Relaxed structures: ZrTiSi2

In ZrTiSi2, one Ti atom in 8 was replaced by V or Hf. All runs used one cell of 32 atoms, in which the atoms and the lattice relaxed.

V substituting for Ti in ZrTiSi2 (Pmn21), 1 in 8, relaxed in PBE:
32
Lattice="0 6.747 5.1824 0 -6.735 5.1666 7.4506 0.006 5.1745" pbc="T T T"
V 0 0.497 1.929
Si 0 -1.848 3.311
Si 0 1.276 4.406
Si 0 -5.461 4.453
Ti 1.865 -0.494 4.521
Ti 5.584 -0.5 4.514
Si 3.73 1.293 4.452
Zr 0 -2.855 5.828
Zr 3.728 -2.856 5.829
Zr 0 3.895 5.826
Zr 3.723 3.885 5.837
Si 1.847 -4.881 5.911
Si 1.856 1.881 5.905
Si 5.604 1.86 5.919
Si 1.867 -1.279 7.03
Si 5.605 -1.25 7.025
Si 1.846 5.491 7.033
Ti 0 0.506 7.108
Ti 3.722 0.515 7.116
Zr 1.864 -3.875 8.409
Zr 5.601 -3.87 8.418
Zr 1.85 2.871 8.426
Zr 5.587 2.866 8.417
Si 0 -1.867 8.485
Si 3.735 -1.864 8.488
Si 3.715 4.877 8.496
Si 3.721 1.3 9.627
Ti 1.866 -0.494 9.688
Ti 5.586 -0.488 9.696
Si 5.595 1.887 11.079
Si 5.584 -1.273 12.205
Ti 3.728 0.521 12.29

Hf substituting for Ti in ZrTiSi2 (Pmn21), 1 in 8, relaxed in PBE:
32
Lattice="0 6.7954 5.1896 0 -6.8077 5.2058 7.4722 -0.0062 5.1977" pbc="T T T"
Hf 0 0.509 1.948
Si 0 -1.931 3.349
Si 0 -5.493 4.443
Si 3.727 1.288 4.448
Ti 1.864 -0.513 4.542
Ti 5.605 -0.503 4.547
Si 0 1.315 4.511
Zr 3.739 3.91 5.846
Si 1.896 -4.884 5.914
Zr 0 -2.895 5.864
Zr 3.733 -2.892 5.854
Si 1.879 1.885 5.936
Si 5.576 1.918 5.906
Zr 0 3.901 5.855
Si 5.58 -1.352 7.066
Si 1.866 -1.304 7.063
Ti 0 0.498 7.138
Ti 3.748 0.49 7.13
Si 1.893 5.45 7.058
Zr 1.883 2.876 8.446
Zr 1.868 -3.916 8.462
Zr 5.59 -3.926 8.454
Si 0 -1.895 8.54
Si 3.726 -1.901 8.539
Zr 5.604 2.886 8.454
Si 3.746 4.901 8.531
Si 3.746 1.282 9.646
Ti 1.867 -0.51 9.745
Ti 5.609 -0.519 9.739
Si 5.593 1.879 11.134
Si 5.606 -1.31 12.261
Ti 3.725 0.484 12.327
